Magnetic moments of GdRhAgIn3 (Pmma)

The starting structure is that of MgCeRhIn3 (Pmma), with Ce replaced by Gd, and Mg replaced by Ag.

VASP relaxed the atoms and the lattice in PBE+U, with PBE PAW potentials (Rh_pv, Ag, In_d, Gd), a 520 eV cutoff, Gaussian smearing of 0.1 eV, U = 6 eV on Gd f and 3×7×4 k-points along the computed cell's own vectors. The spins are collinear and spin–orbit coupling is left out, so no moment has an orbital part. An atom's moment is the part within a sphere round it, so the atoms' moments needn't add up to the cell's. In a test, a search of spin orders like the one below ended with antiparallel spins for three in four known antiferromagnets, and with parallel ones for seven in eight ferromagnets.

Computing times, on virtual CPUs of a shared server
Method | k-points | Work | Runs | Total CPU time
PBE+U (VASP) | 3×7×4 | 1 cell of 12 atoms, relaxed | 9 | 26 h
A total includes any relaxation, mostly from another method's geometry, and further runs for band edges, spin states, other properties or references, whose cells and meshes can differ.

The atoms moved far, or the cell changed much in shape, as it relaxed. So its bonds may not be those of the starting structure. The PBE+U formation energy is against the pure elements, each relaxed by the same method, and has no fitted corrections. In a test on known compounds, such values lay typically 0.05 eV per atom from measured enthalpies, and over 0.18 in one case of ten. It doesn't show whether the crystal is stable against other compounds.

The crystal is orthorhombic (Pmma). Its 12-atom cell in JSON:
{"lattice_angstrom": [[9.0811, 0.0, 0.0], [0.0, 3.8626, 0.0], [0.0, 0.0, 7.5998]], "species": ["Rh", "Rh", "Ag", "Ag", "In", "In", "In", "In", "In", "In", "Gd", "Gd"], "fractional": [[0.25, 0.0, 0.7855], [0.75, 0.0, 0.2145], [0.0, 0.0, 0.0], [0.5, 0.0, 0.0], [0.5466, 0.5, 0.3094], [0.4534, 0.5, 0.6906], [0.9534, 0.5, 0.3094], [0.0466, 0.5, 0.6906], [0.25, 0.5, 0.0512], [0.75, 0.5, 0.9488], [0.25, 0.0, 0.4034], [0.75, 0.0, 0.5966]]}

Spin moments in μB, in the same order of atoms:
PBE+U: −0.02 −0.02 −0.01 −0.01 −0.01 −0.01 −0.01 −0.01 −0.01 −0.01 6.95 6.95

Net spin moment of the 12-atom cell: PBE+U gives 14.50 μB
Formation energy: PBE+U gives −0.374 eV/atom
Volume: PBE+U gives 22.22 Å³ per atom

In PBE+U the state given has parallel spins, and no gap or one of under 0.1 eV. Its spins started with sizes of 7 μB on Gd. The crystal was first relaxed from a start with parallel spins, and two other patterns of signs were then tried at that geometry. The first state is the one given. The nearest other had antiparallel spins that cancel, and lay within 1 meV per atom of Gd of it, above or below. So small a difference leaves the true order open. The relaxation kept the symmetry of the atoms and their starting spins. Any distortions of under 0.02 Å were then averaged out.